Relaxed structures: In4AlAs5

Biaxial strain was applied to In4AlAs5 in the (100) plane. Positive strain is tensile. Indices refer to the conventional cell of the ordered crystal (Cm). On the cubic axes of the simpler crystal in which Al and In aren't told apart, (100) is of the type {211}. The atoms and the rest of the lattice relaxed, so that the only stress is the imposed one.

In4AlAs5 (Cm), -1.5% biaxial strain in the (100) plane, relaxed in HSE06 (VASP):
{"group": "Cm", "cell": {"a": 14.108, "b": 4.189, "c": 10.259, "beta": 118.44}, "sites": [["Al", "2a", 0.2999, 0.5, 0.2], ["As", "2a", 0.1015, 0.5, 0.6537], ["As", "2a", 0.2099, 0, 0.0682], ["As", "2a", 0.2954, 0.5, 0.4349], ["As", "2a", 0.4019, 0, 0.8478], ["As", "2a", 0.488, 0.5, 0.2467], ["In", "2a", 0.0044, 0, 0.0027], ["In", "2a", 0.0967, 0.5, 0.3962], ["In", "2a", 0.204, 0, 0.8085], ["In", "2a", 0.3983, 0, 0.5913]]}

In4AlAs5 (Cm), -1.5% biaxial strain in the (100) plane, relaxed in PBEsol (VASP):
{"group": "Cm", "cell": {"a": 14.091, "b": 4.184, "c": 10.242, "beta": 118.42}, "sites": [["Al", "2a", 0.2002, 0, 0.8004], ["As", "2a", 0.0118, 0, 0.7532], ["As", "2a", 0.0982, 0.5, 0.1522], ["As", "2a", 0.2046, 0, 0.565], ["As", "2a", 0.2903, 0.5, 0.9319], ["As", "2a", 0.3985, 0, 0.3463], ["In", "2a", 0.1017, 0.5, 0.4087], ["In", "2a", 0.296, 0.5, 0.1915], ["In", "2a", 0.4031, 0, 0.6037], ["In", "2a", 0.4955, 0.5, 0.9973]]}

In4AlAs5 (Cm), -1.5% biaxial strain in the (100) plane, relaxed in r2SCAN (VASP):
{"group": "Cm", "cell": {"a": 14.119, "b": 4.191, "c": 10.268, "beta": 118.4}, "sites": [["Al", "2a", 0.2001, 0, 0.8001], ["As", "2a", 0.0124, 0, 0.7534], ["As", "2a", 0.0981, 0.5, 0.1523], ["As", "2a", 0.2047, 0, 0.5657], ["As", "2a", 0.2898, 0.5, 0.9313], ["As", "2a", 0.3985, 0, 0.3462], ["In", "2a", 0.1018, 0.5, 0.4089], ["In", "2a", 0.2959, 0.5, 0.1912], ["In", "2a", 0.4033, 0, 0.6038], ["In", "2a", 0.4954, 0.5, 0.9972]]}

In4AlAs5 (Cm), -0.75% biaxial strain in the (100) plane, relaxed in HSE06 (VASP):
{"group": "Cm", "cell": {"a": 14.101, "b": 4.221, "c": 10.337, "beta": 118.96}, "sites": [["Al", "2a", 0.2998, 0.5, 0.2003], ["As", "2a", 0.1019, 0.5, 0.6535], ["As", "2a", 0.2102, 0, 0.068], ["As", "2a", 0.2957, 0.5, 0.4347], ["As", "2a", 0.4021, 0, 0.8476], ["As", "2a", 0.4884, 0.5, 0.2465], ["In", "2a", 0.004, 0, 0.0028], ["In", "2a", 0.0964, 0.5, 0.3964], ["In", "2a", 0.2036, 0, 0.8087], ["In", "2a", 0.398, 0, 0.5915]]}

In4AlAs5 (Cm), -0.75% biaxial strain in the (100) plane, relaxed in PBEsol (VASP):
{"group": "Cm", "cell": {"a": 14.081, "b": 4.216, "c": 10.32, "beta": 118.96}, "sites": [["Al", "2a", 0.2996, 0.5, 0.1999], ["As", "2a", 0.1019, 0.5, 0.6536], ["As", "2a", 0.2101, 0, 0.068], ["As", "2a", 0.2957, 0.5, 0.4348], ["As", "2a", 0.4021, 0, 0.8476], ["As", "2a", 0.4885, 0.5, 0.2465], ["In", "2a", 0.004, 0, 0.0027], ["In", "2a", 0.0965, 0.5, 0.3965], ["In", "2a", 0.2036, 0, 0.8088], ["In", "2a", 0.3979, 0, 0.5915]]}

In4AlAs5 (Cm), -0.75% biaxial strain in the (100) plane, relaxed in r2SCAN (VASP):
{"group": "Cm", "cell": {"a": 14.111, "b": 4.223, "c": 10.346, "beta": 118.94}, "sites": [["Al", "2a", 0.2997, 0.5, 0.2002], ["As", "2a", 0.1019, 0.5, 0.6536], ["As", "2a", 0.2106, 0, 0.0686], ["As", "2a", 0.2956, 0.5, 0.4341], ["As", "2a", 0.4021, 0, 0.8475], ["As", "2a", 0.488, 0.5, 0.2463], ["In", "2a", 0.0041, 0, 0.0029], ["In", "2a", 0.0964, 0.5, 0.3964], ["In", "2a", 0.2037, 0, 0.809], ["In", "2a", 0.3979, 0, 0.5913]]}

In4AlAs5 (Cm), +0.75% biaxial strain in the (100) plane, relaxed in HSE06 (VASP):
{"group": "Cm", "cell": {"a": 14.092, "b": 4.285, "c": 10.494, "beta": 119.97}, "sites": [["Al", "2a", 0.2995, 0.5, 0.2007], ["As", "2a", 0.1026, 0.5, 0.6533], ["As", "2a", 0.2109, 0, 0.0678], ["As", "2a", 0.2963, 0.5, 0.4344], ["As", "2a", 0.4025, 0, 0.8474], ["As", "2a", 0.4891, 0.5, 0.2461], ["In", "2a", 0.0031, 0, 0.0028], ["In", "2a", 0.0958, 0.5, 0.3967], ["In", "2a", 0.203, 0, 0.809], ["In", "2a", 0.3973, 0, 0.5917]]}

In4AlAs5 (Cm), +0.75% biaxial strain in the (100) plane, relaxed in PBEsol (VASP):
{"group": "Cm", "cell": {"a": 14.066, "b": 4.279, "c": 10.476, "beta": 120.01}, "sites": [["Al", "2a", 0.2992, 0.5, 0.2004], ["As", "2a", 0.1027, 0.5, 0.6533], ["As", "2a", 0.2109, 0, 0.0678], ["As", "2a", 0.2963, 0.5, 0.4346], ["As", "2a", 0.4025, 0, 0.8473], ["As", "2a", 0.4892, 0.5, 0.2461], ["In", "2a", 0.0032, 0, 0.0028], ["In", "2a", 0.0959, 0.5, 0.3968], ["In", "2a", 0.2029, 0, 0.8091], ["In", "2a", 0.3972, 0, 0.5918]]}

In4AlAs5 (Cm), +0.75% biaxial strain in the (100) plane, relaxed in r2SCAN (VASP):
{"group": "Cm", "cell": {"a": 14.102, "b": 4.287, "c": 10.503, "beta": 119.97}, "sites": [["Al", "2a", 0.2994, 0.5, 0.2006], ["As", "2a", 0.1027, 0.5, 0.6534], ["As", "2a", 0.2112, 0, 0.0685], ["As", "2a", 0.2961, 0.5, 0.4338], ["As", "2a", 0.4026, 0, 0.8472], ["As", "2a", 0.4887, 0.5, 0.2459], ["In", "2a", 0.0032, 0, 0.0029], ["In", "2a", 0.0958, 0.5, 0.3967], ["In", "2a", 0.2031, 0, 0.8094], ["In", "2a", 0.3972, 0, 0.5915]]}

In4AlAs5 (Cm), +1.5% biaxial strain in the (100) plane, relaxed in HSE06 (VASP):
{"group": "Cm", "cell": {"a": 14.091, "b": 4.317, "c": 10.572, "beta": 120.45}, "sites": [["Al", "2a", 0.2994, 0.5, 0.2009], ["As", "2a", 0.103, 0.5, 0.6532], ["As", "2a", 0.2111, 0, 0.0678], ["As", "2a", 0.2965, 0.5, 0.4343], ["As", "2a", 0.4027, 0, 0.8473], ["As", "2a", 0.4894, 0.5, 0.246], ["In", "2a", 0.0027, 0, 0.0028], ["In", "2a", 0.0955, 0.5, 0.3968], ["In", "2a", 0.2026, 0, 0.8091], ["In", "2a", 0.397, 0, 0.5918]]}

In4AlAs5 (Cm), +1.5% biaxial strain in the (100) plane, relaxed in PBEsol (VASP):
{"group": "Cm", "cell": {"a": 14.063, "b": 4.311, "c": 10.554, "beta": 120.54}, "sites": [["Al", "2a", 0.2991, 0.5, 0.2006], ["As", "2a", 0.1031, 0.5, 0.6532], ["As", "2a", 0.2112, 0, 0.0677], ["As", "2a", 0.2966, 0.5, 0.4344], ["As", "2a", 0.4027, 0, 0.8472], ["As", "2a", 0.4895, 0.5, 0.2459], ["In", "2a", 0.0027, 0, 0.0028], ["In", "2a", 0.0956, 0.5, 0.3969], ["In", "2a", 0.2026, 0, 0.8093], ["In", "2a", 0.3969, 0, 0.5919]]}

In4AlAs5 (Cm), +1.5% biaxial strain in the (100) plane, relaxed in r2SCAN (VASP):
{"group": "Cm", "cell": {"a": 14.1, "b": 4.318, "c": 10.581, "beta": 120.46}, "sites": [["Al", "2a", 0.2007, 0, 0.7992], ["As", "2a", 0.011, 0, 0.7542], ["As", "2a", 0.0972, 0.5, 0.1529], ["As", "2a", 0.2036, 0, 0.5664], ["As", "2a", 0.2885, 0.5, 0.9316], ["As", "2a", 0.3969, 0, 0.3466], ["In", "2a", 0.1031, 0.5, 0.4085], ["In", "2a", 0.2973, 0.5, 0.1904], ["In", "2a", 0.4045, 0, 0.6032], ["In", "2a", 0.4972, 0.5, 0.9971]]}

In4AlAs5 (Cm), +1.5% biaxial strain in the (100) plane, other dimensions held, relaxed in HSE06 (VASP):
{"group": "Cm", "cell": {"a": 14.147, "b": 4.317, "c": 10.572, "beta": 119.83}, "sites": [["Al", "2a", 0.2995, 0.5, 0.2009], ["As", "2a", 0.1027, 0.5, 0.6532], ["As", "2a", 0.2108, 0, 0.0676], ["As", "2a", 0.2965, 0.5, 0.4346], ["As", "2a", 0.4026, 0, 0.8475], ["As", "2a", 0.4893, 0.5, 0.2463], ["In", "2a", 0.0028, 0, 0.0027], ["In", "2a", 0.0956, 0.5, 0.3966], ["In", "2a", 0.2027, 0, 0.8087], ["In", "2a", 0.3972, 0, 0.5918]]}

In4AlAs5 (Cm), +1.5% biaxial strain in the (100) plane, other dimensions held, relaxed in PBEsol (VASP):
{"group": "Cm", "cell": {"a": 14.125, "b": 4.311, "c": 10.554, "beta": 119.86}, "sites": [["Al", "2a", 0.2992, 0.5, 0.2005], ["As", "2a", 0.1028, 0.5, 0.6532], ["As", "2a", 0.2109, 0, 0.0676], ["As", "2a", 0.2965, 0.5, 0.4349], ["As", "2a", 0.4027, 0, 0.8475], ["As", "2a", 0.4895, 0.5, 0.2462], ["In", "2a", 0.0029, 0, 0.0027], ["In", "2a", 0.0957, 0.5, 0.3967], ["In", "2a", 0.2027, 0, 0.8088], ["In", "2a", 0.3972, 0, 0.5919]]}

In4AlAs5 (Cm), +1.5% biaxial strain in the (100) plane, other dimensions held, relaxed in r2SCAN (VASP):
{"group": "Cm", "cell": {"a": 14.158, "b": 4.318, "c": 10.581, "beta": 119.82}, "sites": [["Al", "2a", 0.2005, 0, 0.7992], ["As", "2a", 0.0111, 0, 0.7539], ["As", "2a", 0.0973, 0.5, 0.1526], ["As", "2a", 0.2036, 0, 0.5659], ["As", "2a", 0.2888, 0.5, 0.9317], ["As", "2a", 0.3972, 0, 0.3467], ["In", "2a", 0.1029, 0.5, 0.4084], ["In", "2a", 0.2972, 0.5, 0.1909], ["In", "2a", 0.4043, 0, 0.6034], ["In", "2a", 0.497, 0.5, 0.9973]]}
